Crystal record: Tb3Co9Ga4 (Pm-3m)

The starting structure is that of Mn3Ni9Ga4 (Pm-3m), with Mn replaced by Tb, and Ni replaced by Co.

VASP relaxed the atoms and the lattice in PBE, with PBE PAW potentials (Co, Ga_d, Tb_3), a 520 eV cutoff, Gaussian smearing of 0.1 eV and 4×4×4 k-points along the computed cell's own vectors. The spins are collinear and spin–orbit coupling is left out, so no moment has an orbital part. An atom's moment is the part within a sphere round it, so the atoms' moments needn't add up to the cell's. In a test, such moments on V to Ni lay typically 0.2 to 0.4 μB from measured ordered moments.

Computing times, on virtual CPUs of a shared server
Method | k-points | Work | Runs | Total CPU time
PBE (VASP) | 4×4×4 | 1 cell of 16 atoms, relaxed | 4 | 63 min
A total includes any relaxation, mostly from another method's geometry, and further runs for band edges, spin states, other properties or references, whose cells and meshes can differ.

The 4f electrons of Tb are frozen in the core, as in Tb³⁺, so no computed moment includes theirs. By Hund's rules the free ion has 9 μB, from spin and orbit together, and a crystal's field can lower that. The PBE formation energy is against the pure elements, each relaxed by the same method, and has no fitted corrections. In a test on known compounds, such values lay typically 0.05 eV per atom from measured enthalpies, and over 0.18 in one case of ten. It doesn't show whether the crystal is stable against other compounds.

The crystal is cubic, Pm-3m (No. 221), with a = 6.133 Å. These and the sites are of the conventional cell, and the computed one has 16 atoms.

Element | Site | Position | Spin moment in PBE, without the 4f electrons of Tb (μB)
Co | 8g | 0.2752, 0.2752, 0.2752 | 0.67
Co | 1b | 1/2, 1/2, 1/2 | 1.78
Ga | 1a | 0, 0, 0 | −0.03
Ga | 3c | 0, 1/2, 1/2 | −0.05
Tb | 3d | 0, 0, 1/2 | −0.17

Property | Method and value
Net spin moment of the 16-atom cell, without the 4f electrons of Tb | PBE gives 6.17 μB
Formation energy | PBE gives −0.177 eV/atom
Volume | PBE gives 14.42 Å³ per atom

In PBE the state given has parallel spins, and no gap or one of under 0.1 eV. Its spins started with sizes of 2.5 μB on Co. The crystal was first relaxed from a start with parallel spins, and two other patterns of signs were then tried at that geometry. Both ended with much the same moments as the first. An order that wasn't tried may lie lower. The relaxation kept the symmetry of the atoms and their starting spins. Any distortions of under 0.02 Å were then averaged out.